Tetragonal Ti4CN2 from first principles

This crystal was derived from Nb4CN2 (I-4m2; itself made from Nb4N3 by substitution) by replacing Nb by Ti.

Structure relaxed by r2SCAN in a DFT program. Relaxed separately: the hybrid HSE06.

Computing times, on virtual CPUs of a shared AMD EPYC server
Method | k-points | One run
r2SCAN | 12×12×12 | 78 s on 1 CPU
r2SCAN+D3(BJ)-ATM+SOC | 12×12×12 | 3.5 min on 1 CPU
HSE06 | 10×10×10 | 56 s on 8 CPUs
HSEsol | 10×10×10 | 86 s on 8 CPUs
PBEsol+DMFT (w2dynamics) | 12×12×12 | not given
One run is the wall time to compute the 7-atom cell from scratch, at fixed geometry with those k-points, plus any analysis of its bands, orbitals and charges, which differs between methods. DMFT's k-points and times are for primitive cells, which can have fewer atoms, and one run covers its bands and all the iterations of its loop.

The formation energy's elemental references include diamond-cubic C. The resistivity is only the part that phonons cause in a perfect, ordered crystal, by the Boltzmann equation with harmonic phonons and no thermal expansion. In tests, half of 74 compounds measured 1.1 to 2 times r2SCAN's value, or 1.2 to 2.1 times PBEsol's, in part from their defects. A quarter measured more, carbides often several times as much, and a few about a third less than was computed. With a mean free path under about 3 nm a real metal's resistivity begins to saturate. That is left out, and may be why PBEsol puts titanium's and vanadium's about 25% high. Vanadium's is 60% high in r2SCAN, which makes its coupling too strong. The mean over directions is the inverse of the mean conductivity, and is near a polycrystal's value. HSE06 tends to make a metal's bands too wide and its moments too large, so a GGA is often nearer to measurement.

The crystal is tetragonal (I-4m2). Its primitive cell in JSON:
{"lattice_angstrom": [[-2.1181, 2.1181, 4.291], [2.1181, -2.1181, 4.291], [2.1181, 2.1181, -4.291]], "species": ["C", "N", "N", "Ti", "Ti", "Ti", "Ti"], "fractional": [[0.25, 0.75, 0.5], [0.75, 0.25, 0.5], [0.0, 0.0, 0.0], [0.9992, 0.4992, 0.5], [0.7658, 0.7658, 0.0], [0.2342, 0.2342, 0.0], [0.5008, 0.0008, 0.5]]}

Property | r2SCAN | HSE06
Formation energy (eV/atom) | −1.473 | −1.414
Volume per atom (Å³) | 11.00 | 10.82
Resistivity from phonons at 300 K (mean over directions), in μΩ cm | 47.1 | n/a

It has no band gap in r2SCAN, and the states at the Fermi level are mainly Ti d. It has none in HSE06 or HSEsol either. Dynamical mean-field theory (PBEsol+DMFT in w2dynamics; U = 4.6 eV and J = 0.57 eV on Ti d; a static U of 6 eV on N p) describes the paramagnet at 600 K. Such results depend on U and J, and some true Mott insulators stay metals. The paramagnet is a Fermi liquid. It has a mass enhancement of 1.2 and no large unscreened d moment.

At 0 K, r2SCAN finds no imaginary vibration in a supercell of 448 atoms.